Relaxed structures: HfBi3

In HfBi3, a fraction x of the Bi atoms was replaced by Sb. Every composition used one cell of 8 atoms with 6 of these sites, and the atoms and the lattice relaxed.

HfBi3 (Cmcm), relaxed in r2SCAN (our DFT code):
{"group": "Cmcm", "cell": {"a": 4.141, "b": 10.806, "c": 10.037}, "sites": [["Bi", "4c", 0, 0.0601, 0.25], ["Bi", "8f", 0, 0.3594, 0.0325], ["Hf", "4c", 0, 0.2334, 0.75]]}

HfBi3 (Cmcm), relaxed in PBEsol (our DFT code):
{"group": "Cmcm", "cell": {"a": 4.046, "b": 10.815, "c": 9.893}, "sites": [["Bi", "4c", 0, 0.06, 0.25], ["Bi", "8f", 0, 0.3609, 0.0316], ["Hf", "4c", 0, 0.2308, 0.75]]}

HfBi3 (Cmcm), relaxed in HISS (our DFT code):
{"group": "Cmcm", "cell": {"a": 4.102, "b": 10.73, "c": 10.011}, "sites": [["Bi", "4c", 0, 0.0585, 0.25], ["Bi", "8f", 0, 0.359, 0.0311], ["Hf", "4c", 0, 0.235, 0.75]]}

HfBi3 (Cmcm), relaxed in HSE06 (our DFT code):
{"group": "Cmcm", "cell": {"a": 4.099, "b": 10.792, "c": 10.019}, "sites": [["Bi", "4c", 0, 0.0587, 0.25], ["Bi", "8f", 0, 0.3594, 0.0312], ["Hf", "4c", 0, 0.234, 0.75]]}

HfBi3 (Cmcm), relaxed in LDA (SIESTA):
{"group": "Cmcm", "cell": {"a": 4.038, "b": 10.748, "c": 9.876}, "sites": [["Bi", "4c", 0, 0.0596, 0.25], ["Bi", "8f", 0, 0.3607, 0.0338], ["Hf", "4c", 0, 0.2316, 0.75]]}

HfBi2Sb (Cmc21), relaxed in PBEsol (our DFT code):
{"group": "Cmc2_1", "cell": {"a": 3.992, "b": 10.732, "c": 9.679}, "sites": [["Bi", "4a", 0, 0.0628, 0.2491], ["Bi", "4a", 0, 0.3743, 0.0283], ["Hf", "4a", 0, 0.2259, 0.7517], ["Sb", "4a", 0, 0.3502, 0.4709]]}

Hf2Bi3Sb3 (Cm), relaxed in PBEsol (our DFT code):
{"group": "Cm", "cell": {"a": 10.608, "b": 3.971, "c": 9.699, "beta": 90.23}, "sites": [["Bi", "2a", 0.1245, 0.5, 0.027], ["Bi", "2a", 0.375, 0, 0.53], ["Bi", "2a", 0.4379, 0.5, 0.249], ["Hf", "2a", 0.2254, 0, 0.2514], ["Hf", "2a", 0.2718, 0.5, 0.7517], ["Sb", "2a", 0.0657, 0, 0.7498], ["Sb", "2a", 0.1505, 0.5, 0.4707], ["Sb", "2a", 0.3493, 0, 0.9705]]}

Hf2Bi3Sb3 (Cm), relaxed in HISS (our DFT code):
{"group": "Cm", "cell": {"a": 10.594, "b": 4.015, "c": 9.731, "beta": 90.29}, "sites": [["Bi", "2a", 0.124, 0.5, 0.0241], ["Bi", "2a", 0.3746, 0, 0.5262], ["Bi", "2a", 0.4361, 0.5, 0.249], ["Hf", "2a", 0.2258, 0, 0.2521], ["Hf", "2a", 0.2718, 0.5, 0.7527], ["Sb", "2a", 0.0678, 0, 0.7505], ["Sb", "2a", 0.1493, 0.5, 0.4725], ["Sb", "2a", 0.3505, 0, 0.973]]}

Hf2Bi3Sb3 (Cm), relaxed in HSE06 (our DFT code):
{"group": "Cm", "cell": {"a": 10.639, "b": 4.012, "c": 9.76, "beta": 90.27}, "sites": [["Bi", "2a", 0.1241, 0.5, 0.0248], ["Bi", "2a", 0.3747, 0, 0.5272], ["Bi", "2a", 0.4368, 0.5, 0.2488], ["Hf", "2a", 0.2257, 0, 0.252], ["Hf", "2a", 0.2717, 0.5, 0.7526], ["Sb", "2a", 0.067, 0, 0.7501], ["Sb", "2a", 0.1499, 0.5, 0.4721], ["Sb", "2a", 0.3501, 0, 0.9724]]}

Hf2Bi3Sb3 (Cm), relaxed in LDA (SIESTA):
{"group": "Cm", "cell": {"a": 10.572, "b": 3.969, "c": 9.659, "beta": 90.26}, "sites": [["Bi", "2a", 0.1243, 0.5, 0.0285], ["Bi", "2a", 0.3756, 0, 0.5319], ["Bi", "2a", 0.4376, 0.5, 0.2494], ["Hf", "2a", 0.2254, 0, 0.2512], ["Hf", "2a", 0.2714, 0.5, 0.7516], ["Sb", "2a", 0.0656, 0, 0.7499], ["Sb", "2a", 0.1509, 0.5, 0.4689], ["Sb", "2a", 0.3492, 0, 0.9686]]}

Hf2BiSb5 (Cm), relaxed in PBEsol (our DFT code):
{"group": "Cm", "cell": {"a": 10.441, "b": 3.915, "c": 9.601, "beta": 90.73}, "sites": [["Bi", "2a", 0.3715, 0, 0.0288], ["Hf", "2a", 0.2216, 0, 0.7448], ["Hf", "2a", 0.2717, 0.5, 0.2566], ["Sb", "2a", 0.0635, 0, 0.2535], ["Sb", "2a", 0.1315, 0.5, 0.5255], ["Sb", "2a", 0.147, 0.5, 0.9695], ["Sb", "2a", 0.3611, 0, 0.4754], ["Sb", "2a", 0.4321, 0.5, 0.746]]}

HfSb3 (Cmcm), relaxed in PBEsol (our DFT code):
{"group": "Cmcm", "cell": {"a": 3.877, "b": 10.408, "c": 9.472}, "sites": [["Hf", "4c", 0, 0.2217, 0.75], ["Sb", "4c", 0, 0.0675, 0.25], ["Sb", "8f", 0, 0.3648, 0.0249]]}

HfSb3 (Cmcm), relaxed in HISS (our DFT code):
{"group": "Cmcm", "cell": {"a": 3.916, "b": 10.412, "c": 9.495}, "sites": [["Hf", "4c", 0, 0.2217, 0.75], ["Sb", "4c", 0, 0.0702, 0.25], ["Sb", "8f", 0, 0.3661, 0.0219]]}

HfSb3 (Cmcm), relaxed in LDA (SIESTA):
{"group": "Cmcm", "cell": {"a": 3.882, "b": 10.377, "c": 9.437}, "sites": [["Hf", "4c", 0, 0.2219, 0.75], ["Sb", "4c", 0, 0.0676, 0.25], ["Sb", "8f", 0, 0.3648, 0.0266]]}
